Relaxed structures: Zr3CuN

In Zr3CuN, every N atom was replaced by P or As. Each began in the structure of Zr3CuN, and the atoms and the lattice relaxed within its symmetry.

Zr3CuN (Cmcm), relaxed in BEEF-vdW (VASP):
{"group": "Cmcm", "cell": {"a": 3.342, "b": 11.295, "c": 8.907}, "sites": [["Cu", "4c", 0, 0.2499, 0.25], ["N", "4a", 0, 0, 0], ["Zr", "4c", 0, 0.0559, 0.75], ["Zr", "8f", 0, 0.3718, 0.5538]]}

Zr3CuN (Cmcm), relaxed in HSE06 (our DFT code):
{"group": "Cmcm", "cell": {"a": 3.317, "b": 11.25, "c": 8.858}, "sites": [["Cu", "4c", 0, 0.249, 0.25], ["N", "4a", 0, 0, 0], ["Zr", "4c", 0, 0.0571, 0.75], ["Zr", "8f", 0, 0.3733, 0.5541]]}

Zr3CuN (Cmcm), relaxed in HSEsol (our DFT code):
{"group": "Cmcm", "cell": {"a": 3.295, "b": 11.149, "c": 8.794}, "sites": [["Cu", "4c", 0, 0.2486, 0.25], ["N", "4a", 0, 0, 0], ["Zr", "4c", 0, 0.0577, 0.75], ["Zr", "8f", 0, 0.3729, 0.5545]]}

Zr3CuP (Cmcm), relaxed in BEEF-vdW (VASP):
{"group": "Cmcm", "cell": {"a": 3.688, "b": 11.16, "c": 9.612}, "sites": [["Cu", "4c", 0, 0.2462, 0.25], ["P", "4a", 0, 0, 0], ["Zr", "4c", 0, 0.0713, 0.75], ["Zr", "8f", 0, 0.3548, 0.5685]]}

Zr3CuP (Cmcm), relaxed in HSE06 (our DFT code):
{"group": "Cmcm", "cell": {"a": 3.665, "b": 11.21, "c": 9.53}, "sites": [["Cu", "4c", 0, 0.2438, 0.25], ["P", "4a", 0, 0, 0], ["Zr", "4c", 0, 0.0749, 0.75], ["Zr", "8f", 0, 0.3571, 0.5683]]}

Zr3CuAs (Cmcm), unstable to distortion according to a learned potential, relaxed in BEEF-vdW (VASP):
{"group": "Cmcm", "cell": {"a": 3.938, "b": 10.506, "c": 9.97}, "sites": [["As", "4a", 0, 0, 0], ["Cu", "4c", 0, 0.2471, 0.25], ["Zr", "4c", 0, 0.0722, 0.75], ["Zr", "8f", 0, 0.3453, 0.5788]]}

Zr3CuAs (Cmcm), unstable to distortion according to a learned potential, relaxed in r2SCAN (our DFT code) (doubtful: it relaxed to a cell whose proportions differ from the given one's by over 8%):
{"group": "Cmcm", "cell": {"a": 3.729, "b": 11.303, "c": 9.763}, "sites": [["As", "4a", 0, 0, 0], ["Cu", "4c", 0, 0.2485, 0.25], ["Zr", "4c", 0, 0.0791, 0.75], ["Zr", "8f", 0, 0.3491, 0.5791]]}

Zr3CuAs (Cmcm), unstable to distortion according to a learned potential, relaxed in HSE06 (our DFT code) (doubtful: it relaxed to a cell whose proportions differ from the given one's by over 8%):
{"group": "Cmcm", "cell": {"a": 3.747, "b": 11.164, "c": 9.791}, "sites": [["As", "4a", 0, 0, 0], ["Cu", "4c", 0, 0.2459, 0.25], ["Zr", "4c", 0, 0.0785, 0.75], ["Zr", "8f", 0, 0.3506, 0.5784]]}

Zr3CuAs (Cmcm), unstable to distortion according to a learned potential, relaxed in HSEsol (our DFT code) (doubtful: it relaxed to a cell whose proportions differ from the given one's by over 8%):
{"group": "Cmcm", "cell": {"a": 3.717, "b": 11.044, "c": 9.727}, "sites": [["As", "4a", 0, 0, 0], ["Cu", "4c", 0, 0.246, 0.25], ["Zr", "4c", 0, 0.078, 0.75], ["Zr", "8f", 0, 0.3497, 0.5783]]}
